KNaCu2Se2 (P-3m1)

This crystal was derived from KNaCu2Te2 (P-3m1) by replacing Te by Se.

How was it computed?
VASP relaxed the cell in PBEsol, with PBE PAW potentials (Na_pv, K_sv, Cu, Se), a 500 eV cutoff, Gaussian smearing of 0.02 eV. A copy was also relaxed with the hybrid HSE06 (VASP) and the machine-learned potential PET-OMAD-S.

Computing times, on virtual CPUs of a shared Intel Xeon server
Method | k-points | One run
PBEsol (VASP) | 7×7×3 | not given
r2SCAN (GPAW) | 7×7×3 | 2.2 min on 2 CPUs
TASK (GPAW) | 7×7×3 | 96 s on 2 CPUs
HSE06 (VASP) | 4×4×2 | not given
LC-ωPBE (VASP) | 4×4×2 | not given
PET-OMAD-S | n/a | under 1 s on 1 CPU
One run is the wall time to compute the 6-atom cell from scratch, at fixed geometry with those k-points, plus any analysis of its bands, orbitals and charges, which differs between methods. Semilocal runs correct the energies, forces and stresses of HSE06 (VASP) and LC-ωPBE (VASP) for a coarse k-mesh, and a single run's time leaves them out.

The HSE06 k-mesh is coarse, which can put its gap about 0.1 eV off.

Where are the atoms?
data_KNaCu2Se2
_symmetry_space_group_name_H-M 'P-3m1'
_symmetry_Int_Tables_number 164
_cell_length_a 4.1
_cell_length_b 4.1
_cell_length_c 8.903
_cell_angle_alpha 90
_cell_angle_beta 90
_cell_angle_gamma 120
loop_
_atom_site_label
_atom_site_fract_x
_atom_site_fract_y
_atom_site_fract_z
Na1 0 0 0.5
K1 0 0 0
Cu1 0.3333 0.6667 0.2756
Se1 0.6667 0.3333 0.2699

What is known of its stability?
At 0 K, PBEsol finds no imaginary vibration at the zone centre.

What does the calculation predict?
Band gap (eV): PBEsol gives 0.13, HSE06 gives 1.25
Formation energy (eV/atom): PBEsol gives −0.631, HSE06 gives −0.818, PET-OMAD-S gives −0.631
Volume per atom (Å³): PBEsol gives 21.60, HSE06 gives 22.46, PET-OMAD-S gives 21.52
Bulk modulus (GPa): PBEsol gives 42, PET-OMAD-S gives 41
Harmonic-mean electron mass (m_e): HSE06 gives 0.156

The PBEsol gap is so narrow that the bands may be crossed or inverted. LC-ωPBE typically makes a semiconductor's gap 4.5 eV too wide. The hybrid LC-ωPBE in the program VASP disagrees on the band gap, giving 6.10 eV.